Relaxed structures: BaHfO2S

One point defect at a time was put into BaHfO2S: O vacancy; Hf vacancy; Hf interstitial. The perfect cell has 30 atoms. Its lattice was held, and the atoms relaxed.

BaHfO2S (P4mm), relaxed in PBEsol:
{"group": "P4mm", "cell": {"a": 4.014, "c": 5.964}, "sites": [["Ba", "1b", 0.5, 0.5, 0.7173], ["Hf", "1a", 0, 0, 0.1048], ["O", "2c", 0, 0.5, 0.0151], ["S", "1a", 0, 0, 0.5078]]}

A neutral O vacancy in BaHfO2S (P4mm), 30-atom cell, relaxed in PBEsol:
29
Lattice="-4.0136 -4.0136 -5.964 4.0136 4.0136 -5.964 8.0271 -4.0136 0" pbc="T T T"
O 4.01 -1.998 -11.841
Hf -0.002 -0.109 -11.268
S 4.01 -4.013 -8.91
S 8.018 -4.014 -8.874
S 4.014 0 -8.89
Ba 1.991 -2.014 -7.671
Ba 6.025 -2.008 -7.679
Ba 10.029 -2.005 -7.679
Ba 6.007 -6.025 -7.641
O 0.004 -2.016 -5.877
O 4.013 -1.985 -5.923
O 8.027 -2.007 -5.889
O 2.008 -0.003 -5.881
O 6.02 0.003 -5.881
O 4.014 1.985 -5.923
O -2.028 -4.002 -5.832
O 2.028 -4.025 -5.832
O 5.996 -4.028 -5.845
O 10.059 0.014 -5.845
Hf 4.014 0 -5.355
Hf 0 -4.014 -5.327
Hf 4.016 -3.905 -5.304
Hf 0 -0.002 -5.348
Hf 8.028 0.002 -5.348
S 4.014 0 -2.954
S 4.023 -4.013 -2.91
S 0.004 0 -2.946
Ba 2.022 -1.999 -1.707
Ba 6.034 -2.002 -1.677

A neutral Hf vacancy in BaHfO2S (P4mm), 30-atom cell, spin-polarized, relaxed in PBEsol:
29
Lattice="-4.0136 -4.0136 -5.964 4.0136 4.0136 -5.964 8.0271 -4.0136 0" pbc="T T T"
O 4.014 -2.007 -11.628
S 4.046 -4.057 -8.795
S 0 0 -8.811
S 3.981 0.043 -8.795
Ba 1.977 -2.039 -7.741
Ba 6.05 -1.974 -7.741
Ba -2.005 -2.074 -7.549
Ba 10.032 -1.939 -7.549
O 4.014 -2.007 -6.115
O 4.071 -5.745 -6.036
O -1.664 -4.001 -6.015
O 9.692 -0.013 -6.015
O 3.956 1.731 -6.036
O 2.039 -3.959 -5.901
O 6.067 -3.954 -5.91
O 1.96 -0.06 -5.91
O 5.988 -0.055 -5.901
O 0.049 -1.985 -5.845
O 7.978 -2.028 -5.845
Hf 4.048 -3.927 -5.389
Hf 3.979 -0.086 -5.389
Hf 0 0 -5.334
Hf 0.107 -3.984 -5.243
Hf 7.92 -0.03 -5.243
S 3.976 -3.89 -2.958
S 4.051 -0.124 -2.958
S 0 0 -2.945
Ba 6.075 -2.073 -1.515
Ba 1.952 -1.941 -1.515

A neutral Hf interstitial in BaHfO2S (P4mm), 30-atom cell, spin-polarized, relaxed in PBEsol:
31
Lattice="-4.0136 -4.0136 -5.964 4.0136 4.0136 -5.964 8.0271 -4.0136 0" pbc="T T T"
O 3.949 -2.028 -11.803
Hf 7.944 -4.081 -11.591
S 8.286 -3.751 -9.235
S 4.003 -0.016 -8.822
S 3.947 -3.9 -8.742
Ba 6.141 -5.88 -7.91
Ba 6.133 -2.044 -7.587
Ba 1.881 -1.88 -7.576
Ba 1.923 1.916 -7.341
O 4.079 -5.977 -6.013
O 4.026 -1.967 -5.956
O 1.912 -3.976 -5.916
O -1.989 -3.881 -5.915
O 6.047 -0.032 -5.867
O 4.077 1.922 -5.871
O 9.921 0.039 -5.811
O 6.006 -4.141 -5.729
O -0.217 -2.012 -5.579
O 7.971 -2.002 -5.558
O 1.991 -0.068 -5.591
Hf 3.903 -3.929 -5.492
Hf -0.006 -4.1 -5.278
Hf 4.057 -0.029 -5.306
Hf 7.971 0.027 -5.195
Hf 8.046 -3.971 -5.103
Hf 5.811 -6.064 -4.728
S 4.184 -4.191 -3.108
S 4.063 -0.004 -2.905
S -0.029 -0.079 -2.643
Ba 2.074 -2.08 -1.724
Ba 5.967 -2.025 -1.711
